Computed properties of Pt2AuSn (Fm-3m)

Pt2AuSn was derived from Ni2AuSn (Fm-3m; itself made from Ni2CuSn by substitution) by replacing Ni by Pt.

Structure relaxed by PBE in the program GPAW. Also run on that structure: r2SCAN (VASP). Relaxed separately: the machine-learned potential SevenNet-l3i5.

Computing times, on virtual CPUs of a shared server
Method | k-points | One run
PBE (GPAW) | 11×11×11 | 84 s on 2 CPUs
r2SCAN (VASP) | 11×11×11 | not given
SevenNet-l3i5 | n/a | under 1 s on 1 CPU
One run is the wall time to compute the 4-atom cell from scratch, at fixed geometry with those k-points, plus any analysis of its bands, orbitals and charges, which differs between methods.

A machine-learned potential finds that this structure, once disturbed, distorts and gains at least 38 meV per atom. The density of states is a broadened average over interpolated bands, and can be 20% or more from the value at the Fermi level itself. The Fermi velocity is from interpolated bands, which at times puts it 10 to 20% too low.

Formation energy (eV/atom): PBE gives −0.186, SevenNet-l3i5 gives −0.252
Volume per atom (Å³): PBE gives 17.59, SevenNet-l3i5 gives 17.74
Density of states at E_F (states/eV per atom): PBE gives 0.45, r2SCAN gives 0.41
Mean Fermi velocity (10⁵ m/s): PBE gives 8.8, r2SCAN gives 9.6

It has no band gap in PBE.

At 0 K, SevenNet-l3i5 finds it unstable against strain.

Cubic, Fm-3m (No. 225), with a = 6.553 Å
Pt 8c (1/4, 1/4, 1/4)
Sn 4b (0, 0, 1/2)
Au 4a (0, 0, 0)